Relaxed structures: HfZrAs4

One point defect at a time was put into HfZrAs4: As vacancy (next to 2 As, 2 Hf and 3 Zr); Zr vacancy. The perfect cell has 24 atoms. Its lattice was held, and the atoms relaxed.

HfZrAs4 (Pmn21), relaxed in PBEsol (GPAW):
{"group": "Pmn2_1", "cell": {"a": 3.661, "b": 6.757, "c": 8.965}, "sites": [["As", "2a", 0, 0.1298, 0.043], ["As", "2a", 0, 0.1706, 0.6455], ["As", "2a", 0, 0.628, 0.4578], ["As", "2a", 0, 0.6677, 0.8536], ["Hf", "2a", 0, 0.5215, 0.1626], ["Zr", "2a", 0, 0.0201, 0.3375]]}

A neutral As vacancy (next to 2 As, 2 Hf and 3 Zr) in HfZrAs4 (Pmn21), 24-atom cell, relaxed in PBEsol (GPAW):
23
Lattice="7.321 0 0 3.6605 -6.7567 0 -3.6605 0 -8.9647" pbc="T T T"
As 0 -5.888 -8.574
As 3.661 -5.915 -8.615
As -1.848 -1.177 -7.653
As 1.848 -1.177 -7.653
Hf 3.661 -3.28 -7.495
Hf 0 -3.227 -7.515
Zr 3.661 -6.643 -5.956
Zr 7.321 -6.608 -5.939
As 1.809 -4.518 -5.775
As 5.512 -4.518 -5.775
As 3.661 -2.491 -4.875
As 0 -2.5 -4.838
As 1.882 -0.784 -4.057
As 5.439 -0.784 -4.057
As 3.661 -5.612 -3.191
Hf 1.884 -3.465 -3.032
Hf 5.437 -3.465 -3.032
As 3.661 -2.204 -1.365
Zr 1.773 -0.189 -1.437
Zr 5.548 -0.189 -1.437
As 7.321 -2.307 -1.298
As 5.496 -4.273 -0.414
As 9.147 -4.273 -0.414

A neutral Zr vacancy in HfZrAs4 (Pmn21), 24-atom cell, relaxed in PBEsol (GPAW):
23
Lattice="7.321 0 0 3.6605 -6.7567 0 -3.6605 0 -8.9647" pbc="T T T"
As 3.661 -5.914 -8.57
As 0 -5.979 -8.403
Hf 3.661 -3.219 -7.561
As -1.84 -1.138 -7.63
As 1.84 -1.138 -7.63
Hf 0 -3.266 -7.502
Zr 3.661 -6.618 -5.927
As 1.846 -4.465 -5.805
As 5.475 -4.465 -5.805
As 3.661 -2.536 -4.952
As 0 -2.471 -4.832
As 1.903 -0.822 -4.156
As 5.418 -0.822 -4.156
As 3.661 -5.643 -3.169
As 7.321 -5.59 -3.072
Hf 1.844 -3.501 -3.042
Hf 5.477 -3.501 -3.042
Zr 1.82 -0.147 -1.459
Zr 5.501 -0.147 -1.459
As 7.321 -2.258 -1.356
As 3.661 -2.247 -1.336
As 5.446 -4.285 -0.386
As 9.196 -4.285 -0.386
